Relaxed structures: TaNb3N4

In TaNb3N4, every N atom was replaced by C or P. Each began in the structure of TaNb3N4, and the atoms and the lattice relaxed within its symmetry.

TaNb3C4 (Pmm2), held on the lattice of TaNb3N4, relaxed in PBEsol:
{"group": "Pmm2", "cell": {"a": 2.953, "b": 11.221, "c": 5.115}, "sites": [["C", "1a", 0, 0, 0.3334], ["C", "1b", 0, 0.5, 0.6646], ["C", "1c", 0.5, 0, 0.8332], ["C", "1d", 0.5, 0.5, 0.1689], ["C", "2g", 0, 0.2505, 0.001], ["C", "2h", 0.5, 0.2509, 0.499], ["Nb", "2g", 0, 0.1335, 0.6671], ["Nb", "2h", 0.5, 0.1331, 0.1667], ["Nb", "2h", 0.5, 0.367, 0.8331], ["Ta", "2g", 0, 0.3673, 0.3331]]}
